Relaxed structures: PdNi2

In PdNi2, every Ni atom was replaced by Cu or Pt. Each began in the structure of PdNi2, and the atoms and the lattice relaxed within its symmetry.

PdNi2 (P-3m1), spin-polarized, relaxed in PBEsol (VASP):
{"group": "P-3m1", "cell": {"a": 2.597, "c": 6.162}, "sites": [["Ni", "2d", "1/3", "2/3", 0.8465], ["Pd", "1b", 0, 0, 0.5]]}

PdNi2 (P-3m1), spin-polarized, relaxed in revPBE (GPAW):
{"group": "P-3m1", "cell": {"a": 2.657, "c": 6.309}, "sites": [["Ni", "2d", "1/3", "2/3", 0.8468], ["Pd", "1b", 0, 0, 0.5]]}

PdCu2 (P-3m1), relaxed in PBEsol (VASP):
{"group": "P-3m1", "cell": {"a": 2.643, "c": 6.243}, "sites": [["Cu", "2d", "1/3", "2/3", 0.8423], ["Pd", "1b", 0, 0, 0.5]]}

PdPt2 (P-3m1), relaxed in PBEsol (VASP):
{"group": "P-3m1", "cell": {"a": 2.753, "c": 6.773}, "sites": [["Pd", "1b", 0, 0, 0.5], ["Pt", "2d", "1/3", "2/3", 0.831]]}

PdPt2 (P-3m1), relaxed in revPBE (GPAW):
{"group": "P-3m1", "cell": {"a": 2.805, "c": 6.921}, "sites": [["Pd", "1b", 0, 0, 0.5], ["Pt", "2d", "1/3", "2/3", 0.8317]]}

PdPt2 (P-3m1), held on the lattice of PdNi2, relaxed in PBEsol (VASP):
{"group": "P-3m1", "cell": {"a": 2.597, "c": 6.163}, "sites": [["Pd", "1b", 0, 0, 0.5], ["Pt", "2d", "1/3", "2/3", 0.83]]}
